Computed properties of Hf2W3N5 (I4/mmm)

Hf2W3N5 was modelled from Hf2Ti3N5 (I4/mmm; itself made from TiN by substitution) by replacing Ti by W.

Quantum ESPRESSO relaxed the cell in PBEsol, with GBRV 1.5 ultrasoft PBEsol pseudopotentials, cutoffs of 50 Ry for the orbitals and 400 Ry for the density, and Gaussian smearing of 0.1 eV. A copy was also relaxed with the machine-learned potential MACE-MPA-0 and PBE (VASP).

Computing times, on virtual CPUs of a shared server
Method | k-points | One run
PBEsol (Quantum ESPRESSO) | 11×11×11 | 4.4 min on 8 CPUs
PBE (VASP) | 11×11×11 | not given
rSCAN (VASP) | 11×11×11 | not given
MACE-MPA-0 | n/a | under 1 s on 1 CPU
One run is the wall time to compute the 10-atom cell from scratch, at fixed geometry with those k-points, plus any analysis of its bands, orbitals and charges, which differs between methods.

A machine-learned potential finds that this structure, once disturbed, distorts and gains at least 104 meV per atom. The density of states is a broadened average over interpolated bands, and can be 20% or more from the value at the Fermi level itself.

Property | PBEsol | MACE-MPA-0 | PBE
Formation energy (eV/atom) | −0.782 | −0.726 | −0.588
Volume per atom (Å³) | 10.60 | 11.14 | 10.92
Bulk modulus (GPa) | n/a | 297 | n/a
Density of states at E_F (states/eV per atom) | 0.39 | n/a | 0.41

It has no band gap in PBEsol, and the states at the Fermi level are mainly W d. With 14×14×14 k-points in place of 11×11×11, PBEsol gives a density of states at E_F of 0.43 states/eV per atom. Local-orbital LDA in the program SIESTA disagrees on the formation energy, giving −1.249 eV/atom.

At 0 K, MACE-MPA-0 finds it unstable, with imaginary vibration at the zone centre (down to 98i cm⁻¹).

data_Hf2W3N5
_symmetry_space_group_name_H-M 'I4/mmm'
_symmetry_Int_Tables_number 139
_cell_length_a 3.093
_cell_length_b 3.093
_cell_length_c 22.158
_cell_angle_alpha 90
_cell_angle_beta 90
_cell_angle_gamma 90
loop_
_atom_site_label
_atom_site_fract_x
_atom_site_fract_y
_atom_site_fract_z
N1 0 0 0.3042
N2 0 0 0.1047
N3 0 0 0.5
W1 0 0 0.2088
W2 0 0 0
Hf1 0 0 0.404